Relaxed structures: Cu3SbS4

In Cu3SbS4, one Cu atom in 12 (site 1 of 2) was replaced by Fe or Hg. All runs used one cell of 32 atoms, in which the atoms and the lattice relaxed.

Fe substituting for Cu (site 1 of 2) in Cu3SbS4 (I-42m), 1 in 12, spin-polarized, relaxed in r2SCAN:
{"group": "I-4m2", "cell": {"a": 7.652, "c": 21.399}, "sites": [["Cu", "2b", 0, 0, 0.5], ["Cu", "2c", 0, 0.5, 0.25], ["Cu", "2d", 0, 0.5, 0.75], ["Cu", "16j", 0.2484, 0.2516, 0.8742], ["Fe", "2a", 0, 0, 0], ["S", "8i", 0, 0.23, 0.0672], ["S", "8i", 0, 0.2351, 0.5671], ["S", "8i", 0, 0.2615, 0.8147], ["S", "8i", 0, 0.2661, 0.3167], ["Sb", "4e", 0, 0, 0.2517], ["Sb", "4f", 0, 0.5, 0.5012]]}

Fe substituting for Cu (site 1 of 2) in Cu3SbS4 (I-42m), 1 in 12, spin-polarized, relaxed in PBEsol:
{"group": "I-4m2", "cell": {"a": 7.606, "c": 21.027}, "sites": [["Cu", "2b", 0, 0, 0.5], ["Cu", "2c", 0, 0.5, 0.25], ["Cu", "2d", 0, 0.5, 0.75], ["Cu", "16j", 0.2458, 0.2495, 0.875], ["Fe", "2a", 0, 0, 0], ["S", "8i", 0, 0.2121, 0.0671], ["S", "8i", 0, 0.2379, 0.5663], ["S", "8i", 0, 0.2642, 0.8151], ["S", "8i", 0, 0.2744, 0.32], ["Sb", "4e", 0, 0, 0.2542], ["Sb", "4f", 0, 0.5, 0.0036]]}

Hg substituting for Cu (site 1 of 2) in Cu3SbS4 (I-42m), 1 in 12, relaxed in r2SCAN:
{"group": "I-4m2", "cell": {"a": 7.696, "c": 21.59}, "sites": [["Cu", "2b", 0, 0, 0.5], ["Cu", "2c", 0, 0.5, 0.25], ["Cu", "2d", 0, 0.5, 0.75], ["Cu", "16j", 0.241, 0.246, 0.6278], ["Hg", "2a", 0, 0, 0], ["S", "8i", 0, 0.228, 0.5671], ["S", "8i", 0, 0.2586, 0.3128], ["S", "8i", 0, 0.2601, 0.0737], ["S", "8i", 0, 0.2657, 0.8167], ["Sb", "4e", 0, 0, 0.247], ["Sb", "4f", 0, 0.5, 0.5034]]}

Hg substituting for Cu (site 1 of 2) in Cu3SbS4 (I-42m), 1 in 12, relaxed in PBEsol:
{"group": "I-4m2", "cell": {"a": 7.638, "c": 21.402}, "sites": [["Cu", "2b", 0, 0, 0.5], ["Cu", "2c", 0, 0.5, 0.25], ["Cu", "2d", 0, 0.5, 0.75], ["Cu", "16j", 0.2415, 0.2458, 0.6278], ["Hg", "2a", 0, 0, 0], ["S", "8i", 0, 0.2237, 0.568], ["S", "8i", 0, 0.2578, 0.0746], ["S", "8i", 0, 0.2623, 0.3135], ["S", "8i", 0, 0.2714, 0.8178], ["Sb", "4e", 0, 0, 0.2463], ["Sb", "4f", 0, 0.5, 0.5038]]}
